Relaxed structures: Nb7Ni6

Hydrostatic pressure was applied to Nb7Ni6. The atoms and the lattice relaxed at each pressure.

Nb7Ni6 (R-3m), at 5 GPa, relaxed in r2SCAN (VASP):
{"group": "R-3m", "cell": {"a": 4.864, "c": 26.588}, "sites": [["Nb", "3a", 0, 0, 0], ["Nb", "6c", 0, 0, 0.1642], ["Nb", "6c", 0, 0, 0.347], ["Nb", "6c", 0, 0, 0.4514], ["Ni", "18h", 0.0061, 0.503, 0.4116]]}

Nb7Ni6 (R-3m), at 5 GPa, relaxed in PBEsol (VASP):
{"group": "R-3m", "cell": {"a": 4.832, "c": 26.425}, "sites": [["Nb", "3a", 0, 0, 0], ["Nb", "6c", 0, 0, 0.1644], ["Nb", "6c", 0, 0, 0.3473], ["Nb", "6c", 0, 0, 0.4515], ["Ni", "18h", 0.0056, 0.5028, 0.4117]]}

Nb7Ni6 (R-3m), at 10 GPa, relaxed in r2SCAN (VASP):
{"group": "R-3m", "cell": {"a": 4.831, "c": 26.404}, "sites": [["Nb", "3a", 0, 0, 0], ["Nb", "6c", 0, 0, 0.1644], ["Nb", "6c", 0, 0, 0.3472], ["Nb", "6c", 0, 0, 0.4515], ["Ni", "18h", 0.0061, 0.5031, 0.4116]]}

Nb7Ni6 (R-3m), at 10 GPa, relaxed in PBEsol (VASP):
{"group": "R-3m", "cell": {"a": 4.801, "c": 26.245}, "sites": [["Nb", "3a", 0, 0, 0], ["Nb", "6c", 0, 0, 0.1645], ["Nb", "6c", 0, 0, 0.3474], ["Nb", "6c", 0, 0, 0.4516], ["Ni", "18h", 0.0057, 0.5028, 0.4117]]}

Nb7Ni6 (R-3m), at 20 GPa, relaxed in r2SCAN (VASP):
{"group": "R-3m", "cell": {"a": 4.771, "c": 26.082}, "sites": [["Nb", "3a", 0, 0, 0], ["Nb", "6c", 0, 0, 0.1645], ["Nb", "6c", 0, 0, 0.3473], ["Nb", "6c", 0, 0, 0.4516], ["Ni", "18h", 0.0061, 0.5031, 0.4116]]}

Nb7Ni6 (R-3m), at 20 GPa, relaxed in PBEsol (VASP):
{"group": "R-3m", "cell": {"a": 4.743, "c": 25.933}, "sites": [["Nb", "3a", 0, 0, 0], ["Nb", "6c", 0, 0, 0.1647], ["Nb", "6c", 0, 0, 0.3475], ["Nb", "6c", 0, 0, 0.4517], ["Ni", "18h", 0.0057, 0.5029, 0.4117]]}
